Crystal record: FeNiCo6Al4 (Pmmm)

FeNiCo6Al4 was modelled from FeCo3Al2 (P4/mmm) by making a 1 + 1 superlattice of Fe and Ni (100) planes.

Method
PBEsol: plane-wave DFT (VASP), gave the structure
PET-OMat-S: machine-learned potential, relaxed for itself
r2SCAN: meta-GGA DFT (VASP), at the PBEsol geometry

Computing times, on virtual CPUs of a shared Intel Xeon server
Method | k-points | One run
PBEsol (VASP) | 11×6×4 | not given
r2SCAN (VASP) | 11×6×4 | not given
r2SCAN-L (VASP) | 11×6×4 | not given
PET-OMat-S | n/a | under 1 s on 1 CPU
PBEsol+DMFT (w2dynamics) | 12×6×4 | 11 min on 16 CPUs
One run is the wall time to compute the 12-atom cell from scratch, at fixed geometry with those k-points, plus any analysis of its bands, orbitals and charges, which differs between methods. DMFT's k-points and times are for primitive cells, which can have fewer atoms, and one run covers its bands and all the iterations of its loop.

The density of states is a broadened average over interpolated bands, and can be 20% or more from the value at the Fermi level itself. The spins were started parallel, and another order may lie lower.

Properties
Property | PBEsol | PET-OMat-S | r2SCAN
Formation energy (eV/atom) | −0.375 | −0.368 | n/a
Spin moment per atom (μB) | 0.59 | n/a | 0.68
Volume per atom (Å³) | 11.09 | 11.49 | n/a
Bulk modulus (GPa) | n/a | 177 | n/a
Density of states within 0.4 eV of E_F (states/eV per atom) | 0.69 | n/a | 0.45

It has no band gap in PBEsol, and the states at the Fermi level are mainly Co d. The force field EAM has no result, as it relaxes the crystal to another structure. Dynamical mean-field theory (PBEsol+DMFT in w2dynamics; U = 7.3 eV and J = 0.88 eV on Co d; U = 6.6 eV and J = 0.82 eV on Fe d; U = 8.5 eV and J = 0.93 eV on Ni d) describes the paramagnet at 600 K. Such results depend on U and J. The paramagnet is a metal whose carriers scatter off the localised d electrons of Fe, so no mass enhancement is given. It has unscreened d moments of up to 2.5 μB.

Stability
At 0 K, PET-OMat-S finds no imaginary vibration in a supercell of 24 atoms.

Structure
data_FeNiCo6Al4
_symmetry_space_group_name_H-M 'Pmmm'
_symmetry_Int_Tables_number 47
_cell_length_a 2.833
_cell_length_b 5.607
_cell_length_c 8.38
_cell_angle_alpha 90
_cell_angle_beta 90
_cell_angle_gamma 90
loop_
_atom_site_label
_atom_site_fract_x
_atom_site_fract_y
_atom_site_fract_z
Al1 0 0 0.3282
Al2 0 0.5 0.3319
Ni1 0 0 0
Fe1 0 0.5 0
Co1 0.5 0.2484 0.5
Co2 0.5 0.2523 0.1602